Computed properties of LiAuSb (P-43m)

This crystal was modelled from LiAuSb (F-43m) by rearranging the Li and Au atoms into a pattern of space group P-43m.

Method
Structure relaxed by LDA in a DFT program. Relaxed separately: the machine-learned potential PET-OMat-S and r2SCAN.

Computing times, on virtual CPUs of a shared Intel Xeon (Granite Rapids) server
Method | k-points | One run
LDA | 6×6×6 | 2.6 min on 1 CPU
r2SCAN | 6×6×6 | 46 s on 1 CPU
PET-OMat-S | n/a | under 1 s on 1 CPU
One run is the wall time to compute the 12-atom cell from scratch, at fixed geometry with those k-points, plus any analysis of its bands, orbitals and charges, which differs between methods.

A machine-learned potential finds that this structure, once disturbed, distorts and gains at least 15 meV per atom. The density of states is a broadened average over interpolated bands, and can be 20% or more from the value at the Fermi level itself.

Structure
Cubic, P-43m (No. 215), with a = 6.309 Å
Li 3d (0, 0, 1/2), 1a (0, 0, 0)
Au 1b (1/2, 1/2, 1/2), 3c (0, 1/2, 1/2)
Sb 4e (0.251, 0.251, 0.251)

Stability
At 0 K, LDA finds it unstable, with imaginary vibration at the zone centre (down to 26i cm⁻¹). In LDA another ordering, of space group F-43m, lies 102 meV/atom lower.

Properties
Property | LDA | PET-OMat-S | r2SCAN
Formation energy (eV/atom) | −0.229 | −0.240 | −0.251
Volume per atom (Å³) | 20.92 | 22.72 | 22.29
Density of states within 0.4 eV of E_F (states/eV per atom) | 0.43 | n/a | 0.43

It has no band gap in LDA, and the states at the Fermi level are mainly Sb p and Au d.